Relaxed structures: Hg2SSe

Films of Hg2SSe with (11-20) faces were cut to different thicknesses. Each has the bulk's composition, and bare surfaces. The in-plane lattice was held at the bulk's, and all atoms relaxed.

The (11-20) surface of Hg2SSe (P3m1), 4.3 Å film, relaxed in PBEsol (VASP):
8
Lattice="6.9629 0 0 0 7.3641 0 0 0 15.1259" pbc="T T F"
Se 4.484 5.98 6.205
S 1.011 3.831 6.414
Hg 6.842 5.935 7.247
Hg 3.318 3.892 7.31
Hg 3.318 0.21 7.815
Hg 6.842 2.252 7.879
S 1.011 0.149 8.712
Se 4.484 2.298 8.921
